Relaxed structures: Cd2Ge2P3As

In Cd2Ge2P3As, one As atom in 4 was replaced by C, Si or Te. All runs used one cell of 32 atoms, in which the atoms and the lattice relaxed.

C substituting for As in Cd2Ge2P3As (C2), 1 in 4, relaxed in r2SCAN (VASP):
32
Lattice="2.6982 5.7418 -5.0888 -2.6982 5.7418 5.0888 12.251 0 -0.0766" pbc="T T T"
Cd 13.036 5.772 -4.473
P 11.076 4.303 -3.776
P 5.06 7.152 -3.672
Ge 9.252 5.794 -3.504
P 7.531 4.459 -2.546
P 1.428 7.328 -2.488
Ge 11.656 2.85 -2.034
Ge 5.62 5.643 -1.99
Ge 11.739 8.54 -2.042
P 9.949 7.101 -1.659
P 3.881 4.207 -1.384
Cd 8.087 8.598 -0.765
Cd 7.717 2.593 -0.634
Cd 2.013 5.738 -0.564
C 6.126 1.053 -0.038
As 0 4.151 0
As 6.126 6.994 -0.038
As 0 9.859 0
Cd 10.238 5.738 0.487
Cd 4.534 2.593 0.557
Cd 4.164 8.598 0.689
P 8.37 4.207 1.307
P 2.302 7.101 1.583
Ge 6.631 5.643 1.913
Ge 0.595 2.85 1.958
Ge 0.512 8.54 1.965
P 10.823 7.328 2.412
P 4.72 4.459 2.47
Ge 3 5.794 3.428
P 7.191 7.152 3.595
P 1.175 4.303 3.699
Cd -0.785 5.772 4.397

C substituting for As in Cd2Ge2P3As (C2), 1 in 4, relaxed in PBEsol (GPAW):
32
Lattice="2.6657 5.6803 -5.0371 -2.6657 5.6803 5.0371 12.2777 0 0.0165" pbc="T T T"
Cd 13.024 5.721 -4.347
P 11.086 4.256 -3.696
P 5.066 7.084 -3.638
Ge 9.245 5.726 -3.409
P 7.532 4.377 -2.452
P 1.417 7.221 -2.459
Ge 11.666 2.823 -1.928
Ge 5.612 5.582 -1.937
Ge 11.753 8.452 -1.938
P 9.947 7.021 -1.552
P 3.866 4.152 -1.314
Cd 8.1 8.511 -0.711
Cd 7.717 2.556 -0.562
Cd 2.02 5.68 -0.549
C 6.139 1.059 0.008
As 0 4.143 0
As 6.139 6.95 0.008
As 0 9.789 0
Cd 4.561 2.556 0.579
Cd 10.257 5.68 0.565
Cd 4.177 8.511 0.728
P 8.412 4.152 1.33
P 2.33 7.021 1.568
Ge 0.612 2.823 1.945
Ge 6.666 5.582 1.954
Ge 0.524 8.452 1.955
P 4.745 4.377 2.469
P 10.861 7.221 2.475
Ge 3.032 5.726 3.426
P 1.192 4.256 3.712
P 7.212 7.084 3.654
Cd -0.747 5.721 4.364

Si substituting for As in Cd2Ge2P3As (C2), 1 in 4, spin-polarized, relaxed in r2SCAN (VASP):
32
Lattice="2.664 5.8208 -5.1644 -2.664 5.8208 5.1644 12.2848 0 0.0244" pbc="T T T"
Cd 13.009 5.798 -4.477
P 11.111 4.269 -3.663
P 5.046 7.216 -3.718
Ge 9.361 5.75 -3.206
P 7.483 4.497 -2.575
P 1.348 7.404 -2.607
Ge 5.622 5.753 -1.975
Ge 11.713 2.825 -1.925
Ge 11.752 8.645 -1.948
P 3.831 4.321 -1.495
P 9.991 7.189 -1.45
Cd 1.918 5.831 -0.675
Cd 8.085 8.722 -0.658
Cd 7.975 2.958 -0.603
Si 6.142 1.2 0.012
As 0 4.15 0
As 6.142 7.058 0.012
As 0 9.959 0
Cd 4.31 2.958 0.627
Cd 10.367 5.831 0.7
Cd 4.199 8.722 0.683
P 8.454 4.321 1.519
P 2.294 7.189 1.474
Ge 0.572 2.825 1.949
Ge 6.663 5.753 2
Ge 0.533 8.645 1.972
P 4.802 4.497 2.599
P 10.937 7.404 2.631
Ge 2.924 5.75 3.23
P 1.174 4.269 3.688
P 7.239 7.216 3.743
Cd -0.725 5.798 4.501

Si substituting for As in Cd2Ge2P3As (C2), 1 in 4, spin-polarized, relaxed in PBEsol (GPAW):
32
Lattice="2.6604 5.746 -5.1203 -2.6604 5.746 5.1203 12.3478 0 0.0653" pbc="T T T"
Cd 13.046 5.723 -4.402
P 5.045 7.121 -3.692
P 11.16 4.223 -3.627
Ge 9.39 5.699 -3.168
P 7.519 4.41 -2.531
P 13.68 7.278 -2.514
Ge 11.782 2.783 -1.881
Ge 5.644 5.67 -1.936
Ge 11.799 8.535 -1.89
P 3.837 4.254 -1.431
P 10.018 7.098 -1.375
Cd 1.935 5.745 -0.668
Cd 8.044 2.882 -0.594
Cd 8.13 8.615 -0.629
Si 6.174 1.264 0.033
As 0 4.128 0
As 6.174 7.007 0.033
As 0 9.877 0
Cd 4.303 2.882 0.66
Cd 10.412 5.745 0.733
Cd 4.218 8.615 0.694
P 2.33 7.098 1.44
P 8.511 4.254 1.496
Ge 0.566 2.783 1.946
Ge 6.704 5.67 2.001
Ge 0.548 8.535 1.955
P 4.829 4.41 2.596
P -1.332 7.278 2.579
Ge 2.958 5.699 3.233
P 1.188 4.223 3.693
P 7.303 7.121 3.758
Cd -0.699 5.723 4.468

Te substituting for As in Cd2Ge2P3As (C2), 1 in 4, relaxed in r2SCAN (VASP):
32
Lattice="2.6862 5.8265 -5.2369 -2.6862 5.8265 5.2369 12.4266 0 0.0455" pbc="T T T"
Cd 13.148 5.813 -4.537
P 11.254 4.28 -3.669
P 5.018 7.203 -3.739
Ge 9.5 5.685 -3
P 7.537 4.476 -2.592
P 13.74 7.395 -2.607
Ge 5.663 5.76 -1.975
Ge 11.901 2.81 -1.94
Ge 11.886 8.657 -1.934
P 3.86 4.313 -1.525
P 10.1 7.237 -1.345
Cd 1.912 5.818 -0.736
Cd 8.324 3.048 -0.64
Cd 8.138 8.757 -0.61
Te 6.213 1.218 0.023
As 0 4.138 0
As 6.213 7.059 0.023
As 0 9.985 0
Cd 4.103 3.048 0.685
Cd 4.288 8.757 0.655
Cd 10.515 5.818 0.782
P 2.327 7.237 1.391
P 8.567 4.313 1.57
Ge 0.525 2.81 1.985
Ge 6.764 5.76 2.02
Ge 0.541 8.657 1.979
P 4.89 4.476 2.638
P -1.314 7.395 2.652
Ge 2.927 5.685 3.046
P 1.172 4.28 3.715
P 7.408 7.203 3.784
Cd -0.721 5.813 4.582

Te substituting for As in Cd2Ge2P3As (C2), 1 in 4, relaxed in PBEsol (GPAW):
32
Lattice="2.6675 5.7827 -5.1895 -2.6675 5.7827 5.1895 12.4236 0 0.0877" pbc="T T T"
Cd 13.128 5.775 -4.454
P 5.017 7.15 -3.723
P 11.257 4.246 -3.64
Ge 9.485 5.632 -2.958
P 7.522 4.412 -2.553
P 13.734 7.309 -2.535
Ge 11.891 2.792 -1.883
Ge 5.656 5.72 -1.941
Ge 11.88 8.593 -1.88
P 3.843 4.282 -1.473
P 10.077 7.183 -1.288
Cd 1.922 5.777 -0.715
Cd 8.311 3.02 -0.611
Cd 8.141 8.687 -0.582
Te 6.212 1.233 0.044
As 0 4.145 0
As 6.212 7.038 0.044
As 0 9.942 0
Cd 4.113 3.02 0.699
Cd 4.283 8.687 0.67
Cd 10.501 5.777 0.802
P 2.346 7.183 1.376
P 8.58 4.282 1.56
Ge 0.533 2.792 1.971
Ge 6.768 5.72 2.028
Ge 0.544 8.593 1.968
P 4.902 4.412 2.64
P -1.31 7.309 2.623
Ge 2.939 5.632 3.046
P 1.167 4.246 3.728
P 7.406 7.15 3.81
Cd -0.705 5.775 4.542
